Crystal record: ScWV4 (F-43m)

This crystal was built from ScMoCr4 (F-43m) by replacing Cr by V, then replacing Mo by W.

How was it computed?
We optimised the atoms and lattice with plane-wave r2SCAN in our DFT code, keeping the symmetry. We then ran RPA@r2SCAN (VASP) on the result. For comparison we relaxed it with the hybrid HSE06 (our DFT code) and PBEsol (our DFT code).

Computing times, on virtual CPUs of a shared AMD EPYC server
Method | k-points | One run
r2SCAN (our DFT code) | 9×9×9 | 39 s on 1 CPU
r2SCAN (VASP) | 9×9×9 | not given
PBEsol (our DFT code) | 9×9×9 | 20 s on 1 CPU
MS2 (GPAW) | 9×9×9 | not given
rMS-RPBEl (VASP) | 9×9×9 | not given
HSE06 (our DFT code) | 7×7×7 | 30 s on 4 CPUs
HSE12 (our DFT code) | 7×7×7 | 35 s on 4 CPUs
RPA@r2SCAN (VASP) | n/a | not given
PBEsol+DMFT (w2dynamics) | 14×14×14 | not given
One run is the wall time to compute the 6-atom cell from scratch, at fixed geometry with those k-points, plus any analysis of its bands, orbitals and charges, which differs between methods. The RPA's time for a cell covers about twenty starts of its program, on the primitive cell and several k-meshes, which count as one run. DMFT's k-points and times are for primitive cells, which can have fewer atoms, and one run covers its bands and all the iterations of its loop.

The RPA's numerical error is about 5 meV per atom in a crystal with a clear gap and 15 in one without, or at times three times that, so it doesn't resolve smaller differences. HSE06 tends to make a metal's bands too wide and its moments too large, so a GGA is often nearer to measurement. The density of states is a broadened average over interpolated bands, and can be 20% or more from the value at the Fermi level itself. A review of the runs doubts the density of states, as the average over energy may be far from the value at the Fermi level itself, and can even change the other way.

What does the calculation predict?
Property | Method and value
Formation energy (eV/atom) | r2SCAN gives 0.145, HSE06 gives 0.156, PBEsol gives 0.120, RPA@r2SCAN gives 0.144
Volume per atom (Å³) | r2SCAN gives 15.03, HSE06 gives 14.82, PBEsol gives 14.66
Bulk modulus (GPa) | PBEsol gives 178
Density of states at E_F (states/eV per atom) | r2SCAN gives 1.90, HSE06 gives 1.47, PBEsol gives 1.84
Shear modulus (GPa) | PBEsol gives 18
Debye temperature from elasticity (K) | PBEsol gives 208

It has no band gap in r2SCAN, and the states at the Fermi level are mainly V d. It has none in HSE06 or HSE12 either. The machine-learned potential PET-OMAD-S disagrees on the Debye temperature from elasticity, giving 269 K. Dynamical mean-field theory (PBEsol+DMFT in w2dynamics; U = 4.9 eV and J = 0.64 eV on V d) describes the paramagnet at 600 K. Such results depend on U and J. The paramagnet is a Fermi liquid. It has a mass enhancement of 1.2 and no large unscreened d moment.

What is known of its stability?
At 0 K, r2SCAN finds no imaginary vibration at the zone centre, though HSE06 finds it unstable, with imaginary vibration at the zone centre (down to 127i cm⁻¹). In r2SCAN it is unstable against its elements.

Where are the atoms?
The crystal is cubic, F-43m (No. 216), with a = 7.118 Å. Its sites are Sc 4a (0, 0, 0); V 16e (0.125, 0.125, 0.625); W 4c (1/4, 1/4, 1/4).